Relaxed structures: In5GaTe2Se4

A uniaxial stress strained In5GaTe2Se4 along [11-20]. Positive strain is tensile. Indices refer to the conventional cell of the ordered crystal (P3m1). The atoms and the rest of the lattice relaxed, so that the only stress is the imposed one.

In5GaTe2Se4 (P3m1), +0.5% uniaxial strain along [11-20], relaxed in PBE+D3(BJ) (VASP):
{"group": "Cm", "cell": {"a": 7.081, "b": 4.115, "c": 24.982, "beta": 90.11}, "sites": [["Ga", "2a", 0.4997, 0.5, 0.8876], ["In", "2a", 0.1661, 0.5, 0.2088], ["In", "2a", 0.1662, 0.5, 0.3203], ["In", "2a", 0.3322, 0, 0.5688], ["In", "2a", 0.3335, 0, 0.6804], ["In", "2a", 0.4999, 0.5, 0.9931], ["Se", "2a", 0.1679, 0.5, 0.7303], ["Se", "2a", 0.3331, 0, 0.8464], ["Se", "2a", 0.3344, 0, 0.0429], ["Se", "2a", 0.4999, 0.5, 0.159], ["Te", "2a", 0.0009, 0, 0.3813], ["Te", "2a", 0.1662, 0.5, 0.508]]}

In5GaTe2Se4 (P3m1), +1% uniaxial strain along [11-20], relaxed in PBE+D3(BJ) (VASP):
{"group": "Cm", "cell": {"a": 7.071, "b": 4.135, "c": 24.945, "beta": 90.22}, "sites": [["Ga", "2a", 0.4992, 0.5, 0.8876], ["In", "2a", 0.1655, 0.5, 0.2087], ["In", "2a", 0.166, 0.5, 0.3204], ["In", "2a", 0.3312, 0, 0.5687], ["In", "2a", 0.3337, 0, 0.6805], ["In", "2a", 0.4998, 0.5, 0.9932], ["Se", "2a", 0.1692, 0.5, 0.7303], ["Se", "2a", 0.3327, 0, 0.8464], ["Se", "2a", 0.3354, 0, 0.0429], ["Se", "2a", 0.4997, 0.5, 0.159], ["Te", "2a", 0.0021, 0, 0.3813], ["Te", "2a", 0.1656, 0.5, 0.508]]}

In5GaTe2Se4 (P3m1), +1.5% uniaxial strain along [11-20], relaxed in PBE+D3(BJ) (VASP):
{"group": "Cm", "cell": {"a": 7.061, "b": 4.155, "c": 24.907, "beta": 90.31}, "sites": [["Ga", "2a", 0.4988, 0.5, 0.8875], ["In", "2a", 0.1648, 0.5, 0.2085], ["In", "2a", 0.1658, 0.5, 0.3204], ["In", "2a", 0.33, 0, 0.5687], ["In", "2a", 0.334, 0, 0.6807], ["In", "2a", 0.4996, 0.5, 0.9933], ["Se", "2a", 0.1705, 0.5, 0.7303], ["Se", "2a", 0.3324, 0, 0.8464], ["Se", "2a", 0.3364, 0, 0.0428], ["Se", "2a", 0.4995, 0.5, 0.1589], ["Te", "2a", 0.0031, 0, 0.3813], ["Te", "2a", 0.1651, 0.5, 0.508]]}

In5GaTe2Se4 (P3m1), +1.5% uniaxial strain along [11-20], other dimensions held, relaxed in PBE+D3(BJ) (VASP):
{"group": "Cm", "cell": {"a": 7.091, "b": 4.155, "c": 25.021, "beta": 90.0}, "sites": [["Ga", "2a", 0.4995, 0.5, 0.1123], ["In", "2a", 0.1657, 0.5, 0.6797], ["In", "2a", 0.1657, 0.5, 0.7913], ["In", "2a", 0.3313, 0, 0.4312], ["In", "2a", 0.3332, 0, 0.3196], ["In", "2a", 0.4994, 0.5, 0.0068], ["Se", "2a", 0.0007, 0, 0.8406], ["Se", "2a", 0.1683, 0.5, 0.2702], ["Se", "2a", 0.3335, 0, 0.1531], ["Se", "2a", 0.3347, 0, 0.9576], ["Te", "2a", 0.0012, 0, 0.6192], ["Te", "2a", 0.1667, 0.5, 0.4915]]}
